Relaxed structures: RbGaO2

Biaxial strain was applied to RbGaO2 in the (001) plane. Positive strain is tensile. The atoms and the rest of the lattice relaxed, so that the only stress is the imposed one.

RbGaO2 (Fd-3m), unstable to distortion according to a learned potential, relaxed in PBEsol (Quantum ESPRESSO) (doubtful):
{"group": "Fd-3m", "origin": 2, "cell": {"a": 8.361}, "sites": [["Ga", "8b", 0.125, 0.125, 0.625], ["O", "16d", 0, 0, 0.5], ["Rb", "8a", 0.125, 0.125, 0.125]]}

RbGaO2 (Fd-3m), -2% biaxial strain in the (001) plane, relaxed in PBEsol (Quantum ESPRESSO) (doubtful):
{"group": "Fddd", "origin": 2, "cell": {"a": 8.192, "b": 8.194, "c": 8.643}, "sites": [["Ga", "8b", 0.125, 0.125, 0.625], ["O", "16d", 0, 0, 0.5], ["Rb", "8a", 0.125, 0.125, 0.125]]}

RbGaO2 (Fd-3m), -1% biaxial strain in the (001) plane, relaxed in PBEsol (Quantum ESPRESSO) (doubtful):
{"group": "Fddd", "origin": 2, "cell": {"a": 8.276, "b": 8.278, "c": 8.502}, "sites": [["Ga", "8b", 0.125, 0.125, 0.625], ["O", "16d", 0, 0, 0.5], ["Rb", "8a", 0.125, 0.125, 0.125]]}

RbGaO2 (Fd-3m), +1% biaxial strain in the (001) plane, relaxed in PBEsol (Quantum ESPRESSO) (doubtful):
{"group": "Fddd", "origin": 2, "cell": {"a": 8.22, "b": 8.443, "c": 8.445}, "sites": [["Ga", "8b", 0.125, 0.125, 0.625], ["O", "16d", 0, 0, 0.5], ["Rb", "8a", 0.125, 0.125, 0.125]]}

RbGaO2 (Fd-3m), +2% biaxial strain in the (001) plane, relaxed in PBEsol (Quantum ESPRESSO) (doubtful):
{"group": "Fddd", "origin": 2, "cell": {"a": 8.079, "b": 8.526, "c": 8.529}, "sites": [["Ga", "8b", 0.125, 0.125, 0.625], ["O", "16d", 0, 0, 0.5], ["Rb", "8a", 0.125, 0.125, 0.125]]}

RbGaO2 (Fd-3m), +2% biaxial strain in the (001) plane, other dimensions held, relaxed in PBEsol (Quantum ESPRESSO) (doubtful):
{"group": "Fddd", "origin": 2, "cell": {"a": 8.361, "b": 8.526, "c": 8.529}, "sites": [["Ga", "8b", 0.125, 0.125, 0.625], ["O", "16d", 0, 0, 0.5], ["Rb", "8a", 0.125, 0.125, 0.125]]}
